Ca4Cr2O7 (Cmce)

The starting structure is that of Ca4Mn2O7 (Cmce), with Mn replaced by Cr.

VASP relaxed the atoms and the lattice in PBE+U, with PBE PAW potentials (O, Ca_pv, Cr_pv), a 520 eV cutoff, Gaussian smearing of 0.05 eV, U = 3.7 eV on Cr d and 5×5×2 k-points along the computed cell's own vectors. r2SCAN was run once at that geometry, with no U, from the same starting spins. Its potential for Cr has the 3p shell in the core. The spins are collinear and spin–orbit coupling is left out, so no moment has an orbital part. An atom's moment is the part within a sphere round it, so the atoms' moments needn't add up to the cell's. In a test, such moments on V to Ni lay typically 0.2 to 0.4 μB from measured ordered moments. In a test, a search of spin orders like the one below ended with antiparallel spins for three in four known antiferromagnets, and with parallel ones for seven in eight ferromagnets.

Computing times, on virtual CPUs of a shared Intel Xeon server
Method | k-points | Work | Runs | Total CPU time
PBE+U (VASP) | 5×5×2 | 1 cell of 26 atoms, relaxed | 6 | 4.6 h
r2SCAN (VASP) | 5×5×2 | 1 cell of 26 atoms, fixed geometry | 1 | 1.8 h
A total includes any relaxation, mostly from another method's geometry, and further runs for band edges, spin states, other properties or references, whose cells and meshes can differ.

The PBE+U formation energy is against the pure elements, each relaxed by the same method but with no U on Cr. It includes the fitted corrections of Wang et al. (2021) that the Materials Project uses: −0.687 eV for each O and −1.999 eV for each Cr. In a test on known compounds, such values lay typically 0.05 eV per atom from measured enthalpies, and over 0.18 in one case of ten. It doesn't show whether the crystal is stable against other compounds.

Net spin moment of the 26-atom cell: PBE+U gives 0.00 μB, r2SCAN gives 0.00 μB
Formation energy: PBE+U gives −2.872 eV/atom
Volume: PBE+U gives 12.96 Å³ per atom

In PBE+U the state given has antiparallel spins that cancel, and a gap at the computed k-points. Its spins started with sizes of 4 μB on Cr. The crystal was first relaxed from a start with parallel spins, and two other patterns of signs were then tried at that geometry. The lower lay 15 meV per atom of Cr below the first state, so it was relaxed in its turn and is the one given. The first had parallel spins, with a net moment of 12.00 μB for this cell. An order that wasn't tried may lie lower. The relaxation kept the symmetry of the atoms and their starting spins. Any distortions of under 0.02 Å were then averaged out.

The crystal is orthorhombic (Cmce). Its 26-atom cell in POSCAR format:
Ca4Cr2O7
1.0
6.2955 -2.6894 0
6.2955 2.6894 0
0 0 9.9511
O Ca Cr
14 8 4
Direct
0.5 0.5 0
0 0 0.5
0.9007 0.0993 0.8051
0.4007 0.5993 0.6949
0.5993 0.4007 0.3051
0.0993 0.9007 0.1949
0.1011 0.575 0.3772
0.925 0.3989 0.1228
0.3989 0.925 0.8772
0.575 0.1011 0.6228
0.8989 0.425 0.6228
0.075 0.6011 0.8772
0.425 0.8989 0.3772
0.6011 0.075 0.1228
0.9447 0.366 0.376
0.134 0.5553 0.124
0.5553 0.134 0.876
0.366 0.9447 0.624
0.634 0.0553 0.376
0.4447 0.866 0.124
0.866 0.4447 0.876
0.0553 0.634 0.624
0.7586 0.2414 0.1332
0.7414 0.2586 0.6332
0.2586 0.7414 0.3668
0.2414 0.7586 0.8668

Spin moments in μB, in the same order of atoms:
PBE+U: 0.00 0.00 0.02 0.02 −0.02 −0.02 −0.01 −0.01 0.01 0.01 0.01 0.01 −0.01 −0.01 0.00 0.00 0.00 0.00 0.00 0.00 0.00 0.00 2.90 −2.90 2.90 −2.90
r2SCAN: 0.00 0.00 0.00 0.00 0.00 0.00 0.00 0.00 0.00 0.00 0.00 0.00 0.00 0.00 0.01 0.01 −0.01 −0.01 0.01 0.01 −0.01 −0.01 2.80 −2.80 2.80 −2.80